Relaxed structures: SnF4

The amount of O in strained SnF4 was varied, by putting it in place of one F atom (1-fold site) in cells of 25, 10 and 5 atoms. In each cell the atoms and the lattice normal to the strained plane relaxed.

SnF4 (I4/mmm), under +0.8% of biaxial strain in the (001) plane, relaxed in rev-vdW-DF2 (VASP):
{"group": "I4/mmm", "cell": {"a": 4.157, "c": 7.855}, "sites": [["F", "4c", 0, 0.5, 0], ["F", "4e", 0, 0, 0.2431], ["Sn", "2a", 0, 0, 0]]}

SnF4 (I4/mmm), under +0.8% of biaxial strain in the (001) plane, relaxed in r2SCAN+D3(BJ) (GPAW):
{"group": "I4/mmm", "cell": {"a": 4.157, "c": 7.428}, "sites": [["F", "4c", 0, 0.5, 0], ["F", "4e", 0, 0, 0.2523], ["Sn", "2a", 0, 0, 0]]}

SnF4 (I4/mmm), under +0.8% of biaxial strain in the (001) plane, relaxed in LDA (SIESTA) (doubtful: it relaxed to a cell whose proportions differ from the given one's by over 8%):
{"group": "I4/mmm", "cell": {"a": 4.157, "c": 7.204}, "sites": [["F", "4c", 0, 0.5, 0], ["F", "4e", 0, 0, 0.2635], ["Sn", "2a", 0, 0, 0]]}

O substituting for F (1-fold site) in SnF4 (I4/mmm), under +0.8% of biaxial strain in the (001) plane, 5% O, spin-polarized, relaxed in rev-vdW-DF2 (VASP):
{"group": "I4", "cell": {"a": 9.294, "c": 7.897}, "sites": [["F", "2a", 0, 0, 0.7584], ["F", "4b", 0, 0.5, 0.4968], ["F", "8c", 0.0965, 0.2922, 0.2578], ["F", "8c", 0.0987, 0.303, 0.7421], ["F", "8c", 0.1009, 0.7991, 0.505], ["F", "8c", 0.1011, 0.7976, 0.9946], ["O", "2a", 0, 0, 0.2494], ["Sn", "2a", 0, 0, 0.9999], ["Sn", "8c", 0.0994, 0.2999, 0.5002]]}

O substituting for F (1-fold site) in SnF4 (I4/mmm), under +0.8% of biaxial strain in the (001) plane, 5% O, spin-polarized, relaxed in LDA (SIESTA) (doubtful: it relaxed to a cell whose proportions differ from the given one's by over 8%):
{"group": "I4", "cell": {"a": 9.294, "c": 7.224}, "sites": [["F", "2a", 0, 0, 0.7389], ["F", "4b", 0, 0.5, 0.4988], ["F", "8c", 0.0943, 0.289, 0.2368], ["F", "8c", 0.1005, 0.3051, 0.7628], ["F", "8c", 0.1011, 0.7982, 0.5093], ["F", "8c", 0.1018, 0.7977, 0.9883], ["O", "2a", 0, 0, 0.273], ["Sn", "2a", 0, 0, 0.0017], ["Sn", "8c", 0.0998, 0.3, 0.5]]}

O substituting for F (1-fold site) in SnF4 (I4/mmm), under +0.8% of biaxial strain in the (001) plane, 25% O, spin-polarized, relaxed in rev-vdW-DF2 (VASP):
5
Lattice="4.1566 0 0 0 4.1566 0 2.0783 -2.0783 4.0179" pbc="T T T"
F 2.078 0 0.031
F 4.157 2.078 0.031
F 4.157 0 1.925
O 2.078 2.078 2.035
Sn 2.078 2.078 4.013

O substituting for F (1-fold site) in SnF4 (I4/mmm), under +0.8% of biaxial strain in the (001) plane, 25% O, spin-polarized, relaxed in r2SCAN+D3(BJ) (GPAW):
5
Lattice="4.1566 0 0 0 4.1566 0 2.0783 -2.0783 3.8274" pbc="T T T"
F 2.078 0 0.023
Sn 4.157 0 0.006
F 4.157 2.078 0.023
F 4.157 0 1.892
O 2.078 2.078 1.884

O substituting for F (1-fold site) in SnF4 (I4/mmm), under +0.8% of biaxial strain in the (001) plane, 25% O, spin-polarized, relaxed in LDA (SIESTA) (doubtful: it relaxed to a cell whose proportions differ from the given one's by over 8%):
5
Lattice="4.1566 0 0 0 4.1566 0 2.0783 -2.0783 3.638" pbc="T T T"
F 2.078 0 0.05
F 4.157 2.078 0.05
O 2.078 2.078 1.656
F 4.157 0 1.9
Sn 2.078 2.078 3.62
